Relaxed structures: Cr2B

Films of Cr2B with (010) faces were cut to different thicknesses. Each has the bulk's composition, and bare surfaces. The in-plane lattice was held at the bulk's, and all atoms relaxed.

The (010) surface of Cr2B (Fddd), 3.6 Å film, relaxed in r2SCAN:
12
Lattice="7.5493 -0.0001 0 -1.1625 4.0251 0 0 0 16.0495" pbc="T T F"
Cr 3.775 0 6.874
B 1.77 0.637 7.169
Cr 5.724 1.542 7.164
Cr 0.663 2.483 7.164
B 4.617 3.388 7.169
Cr 0 0 8.041
Cr 3.193 2.013 8.008
Cr 5.019 0.471 8.886
B 1.424 1.375 8.88
B 4.963 2.65 8.88
Cr 1.368 3.554 8.886
Cr -0.581 2.013 9.175

The (010) surface of Cr2B (Fddd), 3.6 Å film, relaxed in PBEsol:
12
Lattice="7.5176 0 0 -1.1576 4.0081 0 0 0 16.0495" pbc="T T F"
Cr 3.759 0 6.862
B 1.764 0.634 7.175
Cr 5.701 1.532 7.164
Cr 0.659 2.476 7.164
B 4.596 3.374 7.175
Cr 3.18 2.004 7.993
Cr 0 0 8.057
Cr 4.997 0.472 8.886
B 1.416 1.37 8.875
B 4.944 2.638 8.875
Cr 1.363 3.536 8.886
Cr -0.579 2.004 9.188

The (010) surface of Cr2B (Fddd), 5.5 Å film, relaxed in r2SCAN:
18
Lattice="7.5493 -0.0001 0 -1.1625 4.0251 0 0 0 17.8675" pbc="T T F"
Cr 3.775 0 6.732
B 1.721 0.608 7.155
Cr 5.853 1.589 7.214
Cr 0.534 2.436 7.214
B 4.666 3.417 7.155
Cr 3.193 2.013 7.746
Cr 0 0 8.182
Cr 4.967 0.344 8.934
B 1.421 1.501 8.934
B 4.966 2.524 8.934
Cr 1.42 3.681 8.934
Cr -0.581 2.013 9.686
Cr 3.193 2.013 10.121
Cr 1.169 0.236 10.653
B 5.188 1.609 10.713
B 1.199 2.416 10.713
Cr 5.217 3.789 10.653
Cr 3.775 0 11.135

The (010) surface of Cr2B (Fddd), 5.5 Å film, relaxed in PBEsol:
18
Lattice="7.5176 0 0 -1.1576 4.0081 0 0 0 17.8675" pbc="T T F"
Cr 3.759 0 6.729
B 1.713 0.599 7.17
Cr 5.825 1.584 7.216
Cr 0.535 2.424 7.216
B 4.647 3.409 7.17
Cr 3.18 2.004 7.747
Cr 0 0 8.204
Cr 4.939 0.341 8.934
B 1.419 1.495 8.934
B 4.941 2.513 8.934
Cr 1.421 3.667 8.934
Cr -0.579 2.004 9.663
Cr 3.18 2.004 10.12
Cr 1.166 0.239 10.652
B 5.17 1.597 10.697
B 1.19 2.411 10.697
Cr 5.194 3.77 10.652
Cr 3.759 0 11.139

The (010) surface of Cr2B (Fddd), 7.3 Å film, relaxed in r2SCAN:
24
Lattice="7.5493 -0.0001 0 -1.1625 4.0251 0 0 0 19.6855" pbc="T T F"
Cr 3.775 0 6.693
B 1.738 0.596 7.19
Cr 5.8 1.565 7.214
Cr 0.586 2.46 7.214
B 4.649 3.429 7.19
Cr 3.193 2.013 7.73
Cr 0 0 8.204
Cr 4.919 0.366 8.947
B 1.458 1.461 8.904
B 4.929 2.564 8.904
Cr 1.468 3.659 8.947
Cr -0.581 2.013 9.527
Cr 3.193 2.013 10.159
Cr 1.144 0.366 10.739
Cr 5.242 3.659 10.739
B 5.233 1.461 10.782
B 1.154 2.564 10.782
Cr 3.775 0 11.482
Cr -0.581 2.013 11.956
B 5.513 0.595 12.496
Cr 2.026 1.565 12.472
Cr 4.361 2.46 12.472
B 0.874 3.43 12.496
Cr 0 0 12.993

The (010) surface of Cr2B (Fddd), 7.3 Å film, relaxed in PBEsol:
24
Lattice="7.5176 0 0 -1.1576 4.0081 0 0 0 19.6855" pbc="T T F"
Cr 3.759 0 6.705
B 1.731 0.586 7.199
Cr 5.784 1.568 7.215
Cr 0.576 2.44 7.215
B 4.63 3.422 7.199
Cr 3.18 2.004 7.732
Cr 0 0 8.214
B 1.453 1.461 8.903
B 4.907 2.547 8.903
Cr 4.891 0.358 8.958
Cr 1.469 3.65 8.958
Cr -0.579 2.004 9.522
Cr 3.18 2.004 10.164
Cr 1.133 0.358 10.728
Cr 5.227 3.65 10.728
B 5.212 1.461 10.783
B 1.148 2.547 10.783
Cr 3.759 0 11.472
Cr -0.579 2.004 11.953
B 5.489 0.586 12.486
Cr 2.025 1.568 12.471
Cr 4.335 2.44 12.471
B 0.871 3.422 12.486
Cr 0 0 12.981
